Relaxed structures: TaC

Films of TaC were cut with (001) or (110) faces. Each has the bulk's composition, and bare surfaces. The in-plane lattice was held at the bulk's, and all atoms relaxed.

The (110) surface of TaC (Fm-3m), 9.5 Å film, relaxed in PBE (VASP):
12
Lattice="3.1668 0 0 0 4.4785 0 0 0 20.9169" pbc="T T F"
C 1.583 0 6.492
Ta 1.583 2.239 6.684
Ta 0 0 7.984
C 0 2.239 8.067
Ta 1.583 2.239 9.644
C 1.583 0 9.673
C 0 2.239 11.244
Ta 0 0 11.273
C 1.583 0 12.85
Ta 1.583 2.239 12.933
Ta 0 0 14.233
C 0 2.239 14.425
